Crystal record: HfGe2TaO8 (C222)

This crystal was built from HfZr2TiO8 (C222; itself made from TiO2 by substitution) by replacing Zr by Ge, then replacing Ti by Ta.

We optimised the atoms and lattice with plane-wave PBE in VASP, keeping the symmetry. For comparison we relaxed it with the machine-learned potential MACE-MPA-0.

Computing times, on virtual CPUs of a shared server
Method | k-points | One run
PBE (VASP) | 7×7×6 | 1.9 min on 4 CPUs
LAK (VASP) | 7×7×6 | 4.2 min on 4 CPUs
MACE-MPA-0 | n/a | under 1 s on 1 CPU
One run is the wall time to compute the 12-atom cell from scratch, at fixed geometry with those k-points, plus any analysis of its bands, orbitals and charges, which differs between methods.

A machine-learned potential finds that this structure, once disturbed, distorts and gains at least 29 meV per atom. The density of states is a broadened average over interpolated bands, and can be 20% or more from the value at the Fermi level itself.

Formation energy (eV/atom): PBE gives −2.283
Volume per atom (Å³): PBE gives 12.95, MACE-MPA-0 gives 12.67
Bulk modulus (GPa): MACE-MPA-0 gives 137
Density of states within 0.4 eV of E_F (states/eV per atom): PBE gives 0.18

It has no band gap in PBE, and the states at the Fermi level are mainly O p and Ge s.

At 0 K, MACE-MPA-0 finds no imaginary vibration at the zone centre.

The crystal is orthorhombic (C222). Its primitive cell in fractional coordinates:
a, b, c = 5.813, 5.813, 5.509 Å; α, β, γ = 90°, 90°, 123.43°
O 0.708 0.292 0.5
O 0.1974 0.2921 0.7558
O 0.292 0.708 0.5
O 0.8026 0.7079 0.7558
O 0.2028 0.7972 0
O 0.7079 0.8026 0.2442
O 0.7972 0.2028 0
O 0.2921 0.1974 0.2442
Ta 0 0 0
Ge 0 0.5 0.7461
Ge 0.5 0 0.2539
Hf 0.5 0.5 0.5